Relaxed structures: CsRbCdHgSb2

One point defect at a time was put into CsRbCdHgSb2: Rb vacancy; Cd vacancy; H interstitial. The perfect cell has 24 atoms. Its lattice was held, and the atoms relaxed.

A neutral Rb vacancy in CsRbCdHgSb2 (P3m1), 24-atom cell, spin-polarized, relaxed in r2SCAN:
{"group": "P3m1", "cell": {"a": 9.743, "c": 11.415}, "sites": [["Cd", "1b", "1/3", "2/3", 0.2598], ["Cd", "3d", 0.3287, 0.1643, 0.2715], ["Cs", "1a", 0, 0, 0.999], ["Cs", "3d", 0.5011, 0.0021, 0.9999], ["Hg", "1c", "2/3", "1/3", 0.7383], ["Hg", "3d", 0.1651, 0.3302, 0.7309], ["Rb", "3d", 0.0017, 0.5009, 0.5011], ["Sb", "1b", "1/3", "2/3", 0.7407], ["Sb", "1c", "2/3", "1/3", 0.2651], ["Sb", "3d", 0.1673, 0.3346, 0.2522], ["Sb", "3d", 0.3339, 0.1669, 0.7438]]}

A neutral Rb vacancy in CsRbCdHgSb2 (P3m1), 24-atom cell, spin-polarized, relaxed in PBEsol:
{"group": "P3m1", "cell": {"a": 9.646, "c": 11.239}, "sites": [["Cd", "1c", "2/3", "1/3", 0.2598], ["Cd", "3d", 0.1689, 0.3378, 0.2712], ["Cs", "1b", "1/3", "2/3", 0.9992], ["Cs", "3d", 0.3313, 0.1657, 0.0001], ["Hg", "1a", 0, 0, 0.7379], ["Hg", "3d", 0.003, 0.5015, 0.7303], ["Rb", "3d", 0.335, 0.1675, 0.5011], ["Sb", "1a", 0, 0, 0.2643], ["Sb", "1c", "2/3", "1/3", 0.7428], ["Sb", "3d", 0.1664, 0.3328, 0.7466], ["Sb", "3d", 0.5006, 0.0012, 0.2496]]}

A neutral Cd vacancy in CsRbCdHgSb2 (P3m1), 24-atom cell, relaxed in r2SCAN:
{"group": "P3m1", "cell": {"a": 9.743, "c": 11.415}, "sites": [["Cd", "3d", 0.5021, 0.0041, 0.2626], ["Cs", "1c", "2/3", "1/3", 0.9981], ["Cs", "3d", 0.1629, 0.3258, 0.0049], ["Hg", "1b", "1/3", "2/3", 0.7353], ["Hg", "3d", 0.3337, 0.1669, 0.7364], ["Rb", "1c", "2/3", "1/3", 0.5017], ["Rb", "3d", 0.162, 0.3241, 0.4955], ["Sb", "1a", 0, 0, 0.7424], ["Sb", "1b", "1/3", "2/3", 0.2602], ["Sb", "3d", 0.0009, 0.5005, 0.7419], ["Sb", "3d", 0.3323, 0.1662, 0.2595]]}

A neutral Cd vacancy in CsRbCdHgSb2 (P3m1), 24-atom cell, relaxed in PBEsol:
{"group": "P3m1", "cell": {"a": 9.646, "c": 11.239}, "sites": [["Cd", "3d", 0.5024, 0.0048, 0.2621], ["Cs", "1c", "2/3", "1/3", 0.9989], ["Cs", "3d", 0.1631, 0.3263, 0.0049], ["Hg", "1b", "1/3", "2/3", 0.7343], ["Hg", "3d", 0.3338, 0.1669, 0.7358], ["Rb", "1c", "2/3", "1/3", 0.5007], ["Rb", "3d", 0.1621, 0.3242, 0.4955], ["Sb", "1a", 0, 0, 0.7448], ["Sb", "1b", "1/3", "2/3", 0.2593], ["Sb", "3d", 0.0008, 0.5004, 0.7443], ["Sb", "3d", 0.3294, 0.1647, 0.2581]]}

A neutral H interstitial in CsRbCdHgSb2 (P3m1), 24-atom cell, relaxed in r2SCAN:
{"group": "P3m1", "cell": {"a": 9.743, "c": 11.415}, "sites": [["Cd", "1a", 0, 0, 0.2597], ["Cd", "3d", 0.5002, 0.0004, 0.2598], ["Cs", "1c", "2/3", "1/3", 0.0014], ["Cs", "3d", 0.1677, 0.3355, 0.9999], ["H", "1a", 0, 0, 0.8859], ["Hg", "1b", "1/3", "2/3", 0.7519], ["Hg", "3d", 0.3444, 0.1722, 0.7418], ["Rb", "1c", "2/3", "1/3", 0.4951], ["Rb", "3d", 0.1703, 0.3406, 0.4978], ["Sb", "1a", 0, 0, 0.7328], ["Sb", "1b", "1/3", "2/3", 0.2559], ["Sb", "3d", 0.001, 0.5005, 0.7358], ["Sb", "3d", 0.3329, 0.1664, 0.2599]]}

A neutral H interstitial in CsRbCdHgSb2 (P3m1), 24-atom cell, relaxed in PBEsol:
{"group": "P3m1", "cell": {"a": 9.646, "c": 11.239}, "sites": [["Cd", "1a", 0, 0, 0.2568], ["Cd", "3d", 0.5002, 0.0004, 0.2568], ["Cs", "1c", "2/3", "1/3", 0.0024], ["Cs", "3d", 0.1688, 0.3376, 0.001], ["H", "1a", 0, 0, 0.8933], ["Hg", "1b", "1/3", "2/3", 0.7527], ["Hg", "3d", 0.3446, 0.1723, 0.7455], ["Rb", "1c", "2/3", "1/3", 0.4934], ["Rb", "3d", 0.1706, 0.3412, 0.4955], ["Sb", "1a", 0, 0, 0.7376], ["Sb", "1b", "1/3", "2/3", 0.2551], ["Sb", "3d", 0.0021, 0.501, 0.7348], ["Sb", "3d", 0.3328, 0.1664, 0.2584]]}
